In5Sb3Bi2 (R3m)

The starting structure is that of InSb (F-43m), with 2/5 of the Sb replaced by Bi in one ordered arrangement.

Structure relaxed by PBE in the program VASP. Relaxed separately: the machine-learned potential PET-OMat-S.

Computing times, on virtual CPUs of a shared server
Method | k-points | One run
PBE (VASP) | 7×7×7 | 3.8 min on 8 CPUs
PET-OMat-S | n/a | under 1 s on 1 CPU
One run is the wall time to compute the 10-atom cell from scratch, at fixed geometry with those k-points, plus any analysis of its bands, orbitals and charges, which differs between methods.

The crystal is trigonal (R3m). Its primitive cell in extended XYZ format, in Å:
10
Lattice="2.3767 4.1166 0 -2.3767 4.1166 0 0 -2.7444 19.4028" pbc="T T T"
In 0 0 0.117
In 0 2.744 15.523
In 0 0 11.526
In 0 5.489 7.722
In 0 2.744 3.92
Sb 0 0 8.649
Sb 0 5.489 4.843
Sb 0 2.744 1.038
Bi 0 5.489 16.558
Bi 0 2.744 12.568

Method | Formation energy (eV/atom) | Volume per atom (Å³) | Bulk modulus (GPa)
PBE | −0.066 | 37.97 | n/a
PET-OMat-S | −0.051 | 38.04 | 34

It has no band gap in PBE.

At 0 K, PET-OMat-S finds a vibration that is very soft or unstable.